Relaxed structures: PbI2

In PbI2, every I atom was replaced by Cl or Br. Each began in the structure of PbI2, and the atoms and the lattice relaxed within its symmetry.

PbCl2 (P42/mnm), relaxed in PBE:
{"group": "P4_2/mnm", "cell": {"a": 6.817, "c": 4.463}, "sites": [["Cl", "4f", 0.1968, 0.8032, 0.5], ["Pb", "2a", 0, 0, 0]]}

PbBr2 (P42/mnm), relaxed in PBE:
{"group": "P4_2/mnm", "cell": {"a": 7.18, "c": 4.621}, "sites": [["Br", "4f", 0.1981, 0.8019, 0.5], ["Pb", "2a", 0, 0, 0]]}
